Relaxed structures: TiAl2Cl8

In TiAl2Cl8, one Ti atom in 4 was replaced by Nb or Ta. All runs used one cell of 44 atoms, in which the atoms and the lattice relaxed.

Nb substituting for Ti in TiAl2Cl8 (C2/c), 1 in 4, spin-polarized, relaxed in r2SCAN+D3(BJ):
44
Lattice="-8.5118 -3.7622 0.0686 -0.8013 3.7616 -8.8356 7.7101 -7.524 -8.9047" pbc="T T T"
Cl 3.237 -5.609 -15.219
Cl 0.614 -3.865 -13.713
Cl 0.601 -7.417 -13.59
Al 1.789 -5.592 -13.597
Cl -3.013 -3.835 -12.953
Al 4.344 -1.914 -12.976
Cl 5.521 -3.638 -12.831
Cl 2.816 -5.749 -11.678
Cl -5.742 -1.977 -11.602
Cl 2.891 -1.896 -11.356
Nb 1.123 -7.603 -11.06
Ti 1.129 -0.076 -11.064
Cl -0.631 -1.897 -10.764
Cl -0.652 -9.475 -10.748
Cl -0.513 1.786 -10.459
Cl -0.568 -5.749 -10.439
Cl 5.228 -7.421 -9.341
Cl -3.261 -3.634 -9.287
Al -2.105 -9.46 -9.134
Cl -3.259 -7.616 -9.095
Al -2.084 -1.909 -9.146
Cl -3.238 -0.067 -9.104
Cl 1.644 0.078 -8.573
Cl 1.645 -7.42 -8.529
Al 0.46 -5.594 -8.521
Al 0.488 1.919 -8.532
Cl 1.634 -3.866 -8.403
Cl -6.848 -0.118 -8.32
Cl -1.093 -9.312 -7.212
Cl -1.084 -1.78 -7.217
Cl -0.987 -5.614 -6.898
Cl -0.965 1.903 -6.912
Ti -2.733 -7.449 -6.607
Ti -2.725 0.081 -6.612
Cl -4.492 -5.626 -6.314
Cl 4.141 -5.549 -6.067
Cl -4.368 -1.781 -6.012
Cl -7.118 -3.882 -4.839
Al -5.943 -5.607 -4.694
Cl 1.415 -3.687 -4.719
Al -3.361 -1.931 -4.088
Cl -2.207 -0.088 -4.122
Cl -2.183 -3.655 -3.954
Cl -4.816 -1.951 -2.475

Nb substituting for Ti in TiAl2Cl8 (C2/c), 1 in 4, spin-polarized, relaxed in rVV10:
44
Lattice="-8.4956 -3.735 0.1137 -0.753 3.7348 -8.8162 7.7429 -7.4709 -8.9306" pbc="T T T"
Cl 3.306 -5.525 -15.246
Cl 0.655 -3.788 -13.692
Cl 0.656 -7.377 -13.597
Al 1.847 -5.528 -13.601
Al 4.42 -1.922 -12.962
Cl -2.917 -3.792 -12.893
Cl 5.611 -3.662 -12.841
Cl 2.891 -5.706 -11.666
Cl -5.652 -1.968 -11.54
Cl 2.956 -1.925 -11.32
Ti 1.187 -0.103 -11.05
Nb 1.179 -7.573 -11.047
Cl -0.603 -9.459 -10.753
Cl -0.579 -1.925 -10.773
Cl -0.472 1.768 -10.452
Cl -0.531 -5.707 -10.425
Cl 5.232 -7.419 -9.351
Al 6.425 -5.681 -9.234
Cl -3.233 -3.656 -9.249
Cl -3.226 -7.548 -9.084
Al -2.043 -1.915 -9.132
Cl -3.203 -0.051 -9.094
Cl 1.703 -7.381 -8.497
Al 0.514 -5.53 -8.491
Cl 1.708 0.063 -8.545
Cl 1.705 -3.79 -8.397
Al -7.949 -1.808 -8.394
Cl -6.761 -0.066 -8.275
Cl -1.039 -9.244 -7.182
Cl -1.026 -1.763 -7.187
Cl -0.917 1.932 -6.864
Cl -0.943 -5.53 -6.845
Ti -2.694 -7.37 -6.581
Ti -2.683 0.107 -6.587
Cl -4.458 -5.544 -6.311
Cl 4.149 -5.507 -6.089
Cl -4.342 -1.765 -5.992
Cl -7.106 -3.804 -4.789
Al -5.919 -5.546 -4.667
Cl 1.418 -3.676 -4.741
Al -3.318 -1.939 -4.051
Cl -2.162 -0.072 -4.081
Cl -2.126 -3.679 -3.94
Cl -4.786 -1.989 -2.42

Ta substituting for Ti in TiAl2Cl8 (C2/c), 1 in 4, spin-polarized, relaxed in r2SCAN+D3(BJ):
44
Lattice="-8.5073 -3.7542 0.0663 -0.8034 3.7543 -8.8265 7.7038 -7.5081 -8.8926" pbc="T T T"
Cl 3.228 -5.597 -15.196
Cl 0.599 -3.874 -13.689
Al 1.783 -5.595 -13.568
Cl 0.611 -7.432 -13.549
Al 4.334 -1.915 -12.961
Cl -3.017 -3.828 -12.937
Cl 5.509 -3.641 -12.817
Cl 2.812 -5.754 -11.648
Cl -5.743 -1.969 -11.591
Cl 2.882 -1.898 -11.343
Ti 1.123 -0.074 -11.053
Ta 1.121 -7.569 -11.047
Cl -0.635 -1.896 -10.758
Cl -0.62 -9.422 -10.734
Cl -0.572 -5.757 -10.445
Cl -0.515 1.789 -10.448
Cl 5.243 -7.399 -9.348
Cl -3.258 -3.637 -9.278
Al -2.091 -9.427 -9.129
Cl -3.254 -7.59 -9.086
Al -2.086 -1.908 -9.138
Cl -3.242 -0.069 -9.098
Cl 1.641 0.079 -8.563
Cl 1.632 -7.433 -8.543
Al 0.46 -5.597 -8.527
Al 0.487 1.921 -8.52
Cl 1.642 -3.874 -8.412
Cl -6.844 -0.109 -8.306
Cl -1.094 -9.291 -7.198
Cl -1.082 -1.777 -7.212
Cl -0.981 -5.603 -6.896
Cl -0.968 1.907 -6.903
Ti -2.735 -7.43 -6.598
Ti -2.724 0.084 -6.608
Cl -4.493 -5.607 -6.311
Cl 4.132 -5.537 -6.06
Cl -4.366 -1.776 -6.009
Cl -7.117 -3.863 -4.833
Al -5.944 -5.589 -4.691
Cl 1.408 -3.676 -4.717
Al -3.371 -1.912 -4.077
Cl -2.206 -0.077 -4.119
Cl -2.201 -3.641 -3.929
Cl -4.841 -1.912 -2.471

Ta substituting for Ti in TiAl2Cl8 (C2/c), 1 in 4, spin-polarized, relaxed in rVV10:
44
Lattice="-8.4918 -3.7274 0.1167 -0.7496 3.7278 -8.8097 7.7429 -7.4558 -8.9264" pbc="T T T"
Cl 3.31 -5.508 -15.238
Cl 0.648 -3.795 -13.679
Cl 0.676 -7.39 -13.563
Al 1.853 -5.527 -13.592
Al 4.417 -1.925 -12.954
Cl -2.914 -3.789 -12.875
Cl 5.606 -3.666 -12.832
Cl 2.889 -5.716 -11.648
Cl -5.645 -1.959 -11.526
Cl 2.953 -1.929 -11.312
Ta 1.184 -7.545 -11.039
Ti 1.189 -0.101 -11.043
Cl -0.575 -1.926 -10.769
Cl -0.568 -9.409 -10.738
Cl -0.525 -5.72 -10.43
Cl -0.467 1.771 -10.444
Cl 5.246 -7.399 -9.364
Al 6.435 -5.659 -9.229
Cl -3.22 -3.662 -9.241
Cl -3.218 -7.522 -9.072
Al -2.037 -1.916 -9.126
Cl -3.201 -0.054 -9.093
Cl 1.691 -7.392 -8.515
Al 0.515 -5.528 -8.488
Cl 1.714 0.067 -8.537
Cl 1.718 -3.797 -8.406
Al -7.94 -1.799 -8.384
Cl -6.753 -0.056 -8.259
Cl -1.038 -9.226 -7.166
Cl -1.016 -1.759 -7.184
Cl -0.914 1.937 -6.861
Cl -0.937 -5.516 -6.837
Ti -2.693 -7.353 -6.567
Ti -2.676 0.111 -6.589
Cl -4.456 -5.526 -6.303
Cl 4.142 -5.498 -6.086
Cl -4.335 -1.76 -5.992
Cl -7.103 -3.786 -4.779
Al -5.917 -5.529 -4.659
Cl 1.414 -3.665 -4.74
Cl -2.157 -0.059 -4.082
Al -3.32 -1.922 -4.045
Cl -2.137 -3.666 -3.918
Cl -4.807 -1.951 -2.419
